Relaxed structures: Ta2NbN3

One point defect at a time was put into Ta2NbN3: N vacancy (next to 6 Ta); N vacancy (next to 3 Nb and 3 Ta); O interstitial. The perfect cell has 48 atoms. Its lattice was held, and the atoms relaxed.

A neutral N vacancy (next to 6 Ta) in Ta2NbN3 (P63/mmc), 48-atom cell, relaxed in r2SCAN:
{"group": "P-6m2", "cell": {"a": 5.823, "c": 17.622}, "sites": [["N", "1d", "1/3", "2/3", 0.5], ["N", "2g", 0, 0, 0.3362], ["N", "2h", "1/3", "2/3", 0.1655], ["N", "3j", 0.002, 0.501, 0], ["N", "3k", 0.3337, 0.1668, 0.5], ["N", "6n", 0.0004, 0.5002, 0.3351], ["N", "6n", 0.3348, 0.1674, 0.1647], ["Nb", "2i", "2/3", "1/3", 0.25], ["Nb", "6n", 0.1642, 0.3284, 0.2501], ["Ta", "2i", "2/3", "1/3", 0.0838], ["Ta", "2i", "2/3", "1/3", 0.4165], ["Ta", "6n", 0.1674, 0.3347, 0.4165], ["Ta", "6n", 0.1705, 0.341, 0.0846]]}

A neutral N vacancy (next to 6 Ta) in Ta2NbN3 (P63/mmc), 48-atom cell, relaxed in PBEsol:
{"group": "P-6m2", "cell": {"a": 5.793, "c": 17.528}, "sites": [["N", "1d", "1/3", "2/3", 0.5], ["N", "2g", 0, 0, 0.3351], ["N", "2h", "1/3", "2/3", 0.1653], ["N", "3j", 0.0024, 0.5012, 0], ["N", "3k", 0.3337, 0.1669, 0.5], ["N", "6n", 0.0003, 0.5002, 0.3346], ["N", "6n", 0.3342, 0.1671, 0.1652], ["Nb", "2i", "2/3", "1/3", 0.25], ["Nb", "6n", 0.1651, 0.3303, 0.2501], ["Ta", "2i", "2/3", "1/3", 0.0838], ["Ta", "2i", "2/3", "1/3", 0.4165], ["Ta", "6n", 0.167, 0.3339, 0.4164], ["Ta", "6n", 0.17, 0.3401, 0.0846]]}

A neutral N vacancy (next to 3 Nb and 3 Ta) in Ta2NbN3 (P63/mmc), 48-atom cell, relaxed in r2SCAN:
{"group": "P3m1", "cell": {"a": 5.823, "c": 17.622}, "sites": [["N", "1a", 0, 0, 0.416], ["N", "1a", 0, 0, 0.7485], ["N", "1c", "2/3", "1/3", 0.2506], ["N", "1c", "2/3", "1/3", 0.5851], ["N", "1c", "2/3", "1/3", 0.9136], ["N", "3d", 0.1668, 0.3337, 0.5853], ["N", "3d", 0.1671, 0.3342, 0.9153], ["N", "3d", 0.1674, 0.3349, 0.25], ["N", "3d", 0.5002, 0.0003, 0.7503], ["N", "3d", 0.5002, 0.0005, 0.4146], ["N", "3d", 0.5006, 0.0011, 0.0849], ["Nb", "1b", "1/3", "2/3", 0.5002], ["Nb", "1b", "1/3", "2/3", 0.9999], ["Nb", "3d", 0.3347, 0.1673, 0.5001], ["Nb", "3d", 0.3448, 0.1724, 0.9987], ["Ta", "1b", "1/3", "2/3", 0.1664], ["Ta", "1b", "1/3", "2/3", 0.3336], ["Ta", "1b", "1/3", "2/3", 0.6665], ["Ta", "1b", "1/3", "2/3", 0.8336], ["Ta", "3d", 0.327, 0.1635, 0.8333], ["Ta", "3d", 0.3284, 0.1642, 0.3339], ["Ta", "3d", 0.3351, 0.1675, 0.6663], ["Ta", "3d", 0.3404, 0.1702, 0.1678]]}

A neutral N vacancy (next to 3 Nb and 3 Ta) in Ta2NbN3 (P63/mmc), 48-atom cell, relaxed in PBEsol:
{"group": "P3m1", "cell": {"a": 5.793, "c": 17.528}, "sites": [["N", "1a", 0, 0, 0.4159], ["N", "1a", 0, 0, 0.7493], ["N", "1c", "2/3", "1/3", 0.2497], ["N", "1c", "2/3", "1/3", 0.5846], ["N", "1c", "2/3", "1/3", 0.9152], ["N", "3d", 0.1667, 0.3334, 0.9158], ["N", "3d", 0.1669, 0.3338, 0.5846], ["N", "3d", 0.1671, 0.3342, 0.2499], ["N", "3d", 0.5001, 0.0002, 0.7501], ["N", "3d", 0.5002, 0.0003, 0.4153], ["N", "3d", 0.5007, 0.0015, 0.0844], ["Nb", "1b", "1/3", "2/3", 0.5001], ["Nb", "1b", "1/3", "2/3", 0.9999], ["Nb", "3d", 0.3339, 0.167, 0.5001], ["Nb", "3d", 0.3432, 0.1716, 0.9989], ["Ta", "1b", "1/3", "2/3", 0.1664], ["Ta", "1b", "1/3", "2/3", 0.3336], ["Ta", "1b", "1/3", "2/3", 0.6663], ["Ta", "1b", "1/3", "2/3", 0.8336], ["Ta", "3d", 0.3299, 0.1649, 0.8334], ["Ta", "3d", 0.3307, 0.1653, 0.3338], ["Ta", "3d", 0.3339, 0.167, 0.6663], ["Ta", "3d", 0.3395, 0.1698, 0.1675]]}

A neutral O interstitial in Ta2NbN3 (P63/mmc), 48-atom cell, relaxed in r2SCAN:
{"group": "P3m1", "cell": {"a": 5.823, "c": 17.622}, "sites": [["N", "1a", 0, 0, 0.0793], ["N", "1a", 0, 0, 0.4562], ["N", "1a", 0, 0, 0.7526], ["N", "1c", "2/3", "1/3", 0.239], ["N", "1c", "2/3", "1/3", 0.5937], ["N", "1c", "2/3", "1/3", 0.9138], ["N", "3d", 0.0003, 0.5002, 0.7498], ["N", "3d", 0.0022, 0.5011, 0.4136], ["N", "3d", 0.1666, 0.3333, 0.9137], ["N", "3d", 0.1675, 0.335, 0.5864], ["N", "3d", 0.1679, 0.3359, 0.2471], ["N", "3d", 0.5001, 0.0001, 0.0832], ["Nb", "1b", "1/3", "2/3", 0.4999], ["Nb", "1b", "1/3", "2/3", 0.9984], ["Nb", "3d", 0.337, 0.1685, 0.9979], ["Nb", "3d", 0.3577, 0.1788, 0.5049], ["O", "1a", 0, 0, 0.3723], ["Ta", "1b", "1/3", "2/3", 0.1643], ["Ta", "1b", "1/3", "2/3", 0.3314], ["Ta", "1b", "1/3", "2/3", 0.6667], ["Ta", "1b", "1/3", "2/3", 0.833], ["Ta", "3d", 0.3209, 0.1604, 0.1621], ["Ta", "3d", 0.3239, 0.1619, 0.6683], ["Ta", "3d", 0.3358, 0.1679, 0.8334], ["Ta", "3d", 0.3645, 0.1822, 0.3251]]}

A neutral O interstitial in Ta2NbN3 (P63/mmc), 48-atom cell, relaxed in PBEsol:
{"group": "P3m1", "cell": {"a": 5.793, "c": 17.528}, "sites": [["N", "1a", 0, 0, 0.08], ["N", "1a", 0, 0, 0.4554], ["N", "1a", 0, 0, 0.7516], ["N", "1c", "2/3", "1/3", 0.2403], ["N", "1c", "2/3", "1/3", 0.5922], ["N", "1c", "2/3", "1/3", 0.9142], ["N", "3d", 0.0001, 0.5, 0.0821], ["N", "3d", 0.0003, 0.5002, 0.7502], ["N", "3d", 0.0012, 0.5006, 0.4141], ["N", "3d", 0.1668, 0.3335, 0.9143], ["N", "3d", 0.1673, 0.3347, 0.5862], ["N", "3d", 0.1675, 0.3349, 0.2466], ["Nb", "1b", "1/3", "2/3", 0.4998], ["Nb", "1b", "1/3", "2/3", 0.9982], ["Nb", "3d", 0.3351, 0.1675, 0.9978], ["Nb", "3d", 0.3556, 0.1778, 0.5048], ["O", "1a", 0, 0, 0.3734], ["Ta", "1b", "1/3", "2/3", 0.164], ["Ta", "1b", "1/3", "2/3", 0.3315], ["Ta", "1b", "1/3", "2/3", 0.6668], ["Ta", "1b", "1/3", "2/3", 0.8331], ["Ta", "3d", 0.3257, 0.1629, 0.162], ["Ta", "3d", 0.3278, 0.1639, 0.6683], ["Ta", "3d", 0.3342, 0.1671, 0.8334], ["Ta", "3d", 0.362, 0.181, 0.3254]]}
